Relaxed structures: Fe3Ga

Biaxial strain was applied to Fe3Ga in the (10-10) plane. Positive strain is tensile. The atoms and the rest of the lattice relaxed, so that the only stress is the imposed one.

Fe3Ga (P63/mmc), spin-polarized, relaxed in MS-B86bl (VASP):
{"group": "P6_3/mmc", "cell": {"a": 5.13, "c": 4.202}, "sites": [["Fe", "6h", 0.1593, 0.3187, 0.75], ["Ga", "2c", "1/3", "2/3", 0.25]]}

Fe3Ga (P63/mmc), -1.6% biaxial strain in the (10-10) plane, spin-polarized, relaxed in PBEsol (our DFT code):
{"group": "Cmcm", "cell": {"a": 5.012, "b": 8.945, "c": 4.046}, "sites": [["Fe", "4c", 0, 0.1613, 0.25], ["Fe", "8g", 0.2402, 0.0782, 0.75], ["Ga", "4c", 0, 0.3313, 0.75]]}

Fe3Ga (P63/mmc), -1.6% biaxial strain in the (10-10) plane, spin-polarized, relaxed in r2SCAN (our DFT code):
{"group": "Cmcm", "cell": {"a": 5.078, "b": 9.156, "c": 4.155}, "sites": [["Fe", "4c", 0, 0.169, 0.25], ["Fe", "8g", 0.2373, 0.0749, 0.75], ["Ga", "4c", 0, 0.3319, 0.75]]}

Fe3Ga (P63/mmc), -1.6% biaxial strain in the (10-10) plane, spin-polarized, relaxed in MS-B86bl (VASP):
{"group": "Cmcm", "cell": {"a": 5.049, "b": 9.01, "c": 4.135}, "sites": [["Fe", "4c", 0, 0.1612, 0.25], ["Fe", "8g", 0.2399, 0.0777, 0.75], ["Ga", "4c", 0, 0.3309, 0.75]]}

Fe3Ga (P63/mmc), -1.6% biaxial strain in the (10-10) plane, spin-polarized, relaxed in HSE06 (our DFT code) (doubtful):
{"group": "Cmcm", "cell": {"a": 5.158, "b": 9.206, "c": 4.326}, "sites": [["Fe", "4c", 0, 0.1674, 0.25], ["Fe", "8g", 0.2439, 0.0772, 0.75], ["Ga", "4c", 0, 0.3307, 0.75]]}

Fe3Ga (P63/mmc), -0.8% biaxial strain in the (10-10) plane, spin-polarized, relaxed in PBEsol (our DFT code):
{"group": "Cmcm", "cell": {"a": 5.052, "b": 8.88, "c": 4.079}, "sites": [["Fe", "4c", 0, 0.1606, 0.25], ["Fe", "8g", 0.24, 0.079, 0.75], ["Ga", "4c", 0, 0.3323, 0.75]]}

Fe3Ga (P63/mmc), -0.8% biaxial strain in the (10-10) plane, spin-polarized, relaxed in r2SCAN (our DFT code):
{"group": "Cmcm", "cell": {"a": 5.12, "b": 9.036, "c": 4.188}, "sites": [["Fe", "4c", 0, 0.1632, 0.25], ["Fe", "8g", 0.2387, 0.0772, 0.75], ["Ga", "4c", 0, 0.332, 0.75]]}

Fe3Ga (P63/mmc), -0.8% biaxial strain in the (10-10) plane, spin-polarized, relaxed in MS-B86bl (VASP):
{"group": "Cmcm", "cell": {"a": 5.09, "b": 8.963, "c": 4.169}, "sites": [["Fe", "4c", 0, 0.1606, 0.25], ["Fe", "8g", 0.2394, 0.0782, 0.75], ["Ga", "4c", 0, 0.3314, 0.75]]}

Fe3Ga (P63/mmc), -0.8% biaxial strain in the (10-10) plane, spin-polarized, relaxed in HSE06 (our DFT code) (doubtful):
{"group": "Cmcm", "cell": {"a": 5.199, "b": 9.132, "c": 4.361}, "sites": [["Fe", "4c", 0, 0.1646, 0.25], ["Fe", "8g", 0.2442, 0.0794, 0.75], ["Ga", "4c", 0, 0.332, 0.75]]}

Fe3Ga (P63/mmc), +0.8% biaxial strain in the (10-10) plane, spin-polarized, relaxed in PBEsol (our DFT code):
{"group": "Cmcm", "cell": {"a": 5.134, "b": 8.765, "c": 4.145}, "sites": [["Fe", "4c", 0, 0.1591, 0.25], ["Fe", "8g", 0.2397, 0.081, 0.75], ["Ga", "4c", 0, 0.3344, 0.75]]}

Fe3Ga (P63/mmc), +0.8% biaxial strain in the (10-10) plane, spin-polarized, relaxed in r2SCAN (our DFT code):
{"group": "Cmcm", "cell": {"a": 5.202, "b": 8.719, "c": 4.256}, "sites": [["Fe", "4c", 0, 0.1389, 0.25], ["Fe", "8g", 0.2487, 0.1021, 0.75], ["Ga", "4c", 0, 0.3471, 0.75]]}

Fe3Ga (P63/mmc), +0.8% biaxial strain in the (10-10) plane, spin-polarized, relaxed in MS-B86bl (VASP):
{"group": "Cmcm", "cell": {"a": 5.172, "b": 8.839, "c": 4.236}, "sites": [["Fe", "4c", 0, 0.158, 0.25], ["Fe", "8g", 0.2389, 0.0808, 0.75], ["Ga", "4c", 0, 0.3341, 0.75]]}

Fe3Ga (P63/mmc), +0.8% biaxial strain in the (10-10) plane, spin-polarized, relaxed in HSE06 (our DFT code) (doubtful):
{"group": "Cmcm", "cell": {"a": 5.283, "b": 9.008, "c": 4.431}, "sites": [["Fe", "4c", 0, 0.1598, 0.25], ["Fe", "8g", 0.2439, 0.084, 0.75], ["Ga", "4c", 0, 0.335, 0.75]]}

Fe3Ga (P63/mmc), +1.6% biaxial strain in the (10-10) plane, spin-polarized, relaxed in PBEsol (our DFT code):
{"group": "Cmcm", "cell": {"a": 5.174, "b": 8.709, "c": 4.178}, "sites": [["Fe", "4c", 0, 0.158, 0.25], ["Fe", "8g", 0.2395, 0.0821, 0.75], ["Ga", "4c", 0, 0.3356, 0.75]]}

Fe3Ga (P63/mmc), +1.6% biaxial strain in the (10-10) plane, spin-polarized, relaxed in r2SCAN (our DFT code):
{"group": "Cmcm", "cell": {"a": 5.244, "b": 8.672, "c": 4.29}, "sites": [["Fe", "4c", 0, 0.137, 0.25], ["Fe", "8g", 0.2488, 0.1048, 0.75], ["Ga", "4c", 0, 0.35, 0.75]]}

Fe3Ga (P63/mmc), +1.6% biaxial strain in the (10-10) plane, spin-polarized, relaxed in MS-B86bl (VASP):
{"group": "Cmcm", "cell": {"a": 5.213, "b": 8.701, "c": 4.27}, "sites": [["Fe", "4c", 0, 0.1452, 0.25], ["Fe", "8g", 0.2434, 0.0944, 0.75], ["Ga", "4c", 0, 0.343, 0.75]]}

Fe3Ga (P63/mmc), +1.6% biaxial strain in the (10-10) plane, spin-polarized, relaxed in HSE06 (our DFT code) (doubtful):
{"group": "Cmcm", "cell": {"a": 5.325, "b": 8.963, "c": 4.467}, "sites": [["Fe", "4c", 0, 0.1586, 0.25], ["Fe", "8g", 0.2441, 0.0857, 0.75], ["Ga", "4c", 0, 0.3365, 0.75]]}

Fe3Ga (P63/mmc), +1.6% biaxial strain in the (10-10) plane, other dimensions held, spin-polarized, relaxed in PBEsol (our DFT code):
{"group": "Cmcm", "cell": {"a": 5.174, "b": 8.821, "c": 4.178}, "sites": [["Fe", "4c", 0, 0.1586, 0.25], ["Fe", "8g", 0.2391, 0.0809, 0.75], ["Ga", "4c", 0, 0.3345, 0.75]]}

Fe3Ga (P63/mmc), +1.6% biaxial strain in the (10-10) plane, other dimensions held, spin-polarized, relaxed in r2SCAN (our DFT code):
{"group": "Cmcm", "cell": {"a": 5.244, "b": 8.939, "c": 4.29}, "sites": [["Fe", "4c", 0, 0.1428, 0.25], ["Fe", "8g", 0.2463, 0.0949, 0.75], ["Ga", "4c", 0, 0.3407, 0.75]]}

Fe3Ga (P63/mmc), +1.6% biaxial strain in the (10-10) plane, other dimensions held, spin-polarized, relaxed in MS-B86bl (VASP):
{"group": "Cmcm", "cell": {"a": 5.213, "b": 8.887, "c": 4.27}, "sites": [["Fe", "4c", 0, 0.1554, 0.25], ["Fe", "8g", 0.2388, 0.0824, 0.75], ["Ga", "4c", 0, 0.3355, 0.75]]}

Fe3Ga (P63/mmc), +1.6% biaxial strain in the (10-10) plane, other dimensions held, spin-polarized, relaxed in HSE06 (our DFT code) (doubtful):
{"group": "Cmcm", "cell": {"a": 5.325, "b": 9.078, "c": 4.467}, "sites": [["Fe", "4c", 0, 0.1599, 0.25], ["Fe", "8g", 0.2443, 0.0842, 0.75], ["Ga", "4c", 0, 0.3354, 0.75]]}
